Crystal record: AgGa4 (Ccce)

AgGa4 was derived from AuGa4 (Aea2; itself made from AuSn4 by substitution) by replacing Au by Ag.

Structure relaxed by PBEsol in the program GPAW. Relaxed separately: the machine-learned potential PET-OMat-S, r2SCAN (our DFT code) and PBE (our DFT code).

Computing times, on virtual CPUs of a shared Intel Xeon (Granite Rapids) server
Method | k-points | One run
PBEsol (GPAW) | 6×7×7 | not given
PBE (our DFT code) | 6×7×7 | 59 s on 1 CPU
r2SCAN (our DFT code) | 6×7×7 | 3 min on 1 CPU
PET-OMat-S | n/a | under 1 s on 1 CPU
One run is the wall time to compute the 10-atom cell from scratch, at fixed geometry with those k-points, plus any analysis of its bands, orbitals and charges, which differs between methods.

The density of states is a broadened average over interpolated bands, and can be 20% or more from the value at the Fermi level itself.

The crystal is orthorhombic (Ccce). Its primitive cell in extended XYZ format, in Å:
10
Lattice="5.6094 0 0 0 2.7282 5.9801 0 -2.7282 5.9801" pbc="T T T"
Ga 1.018 -0.957 7.632
Ga 4.592 0.957 7.632
Ga 1.787 1.771 7.632
Ga 3.822 -1.771 7.632
Ga 1.787 -1.771 4.136
Ga 3.822 1.771 4.136
Ga 1.018 0.957 4.136
Ga 4.592 -0.957 4.136
Ag 0 0 11.864
Ag 2.805 0 5.884

Formation energy (eV/atom): PBEsol gives 0.001, PET-OMat-S gives 0.029, r2SCAN gives 0.090, PBE gives 0.025
Volume per atom (Å³): PBEsol gives 18.30, PET-OMat-S gives 19.42, r2SCAN gives 18.51, PBE gives 19.47
Density of states within 0.4 eV of E_F (states/eV per atom): PBEsol gives 0.35, r2SCAN gives 0.33, PBE gives 0.36

It has no band gap in PBEsol, and the states at the Fermi level are mainly Ga p and Ga s.

At 0 K, PET-OMat-S finds a vibration that is very soft or unstable.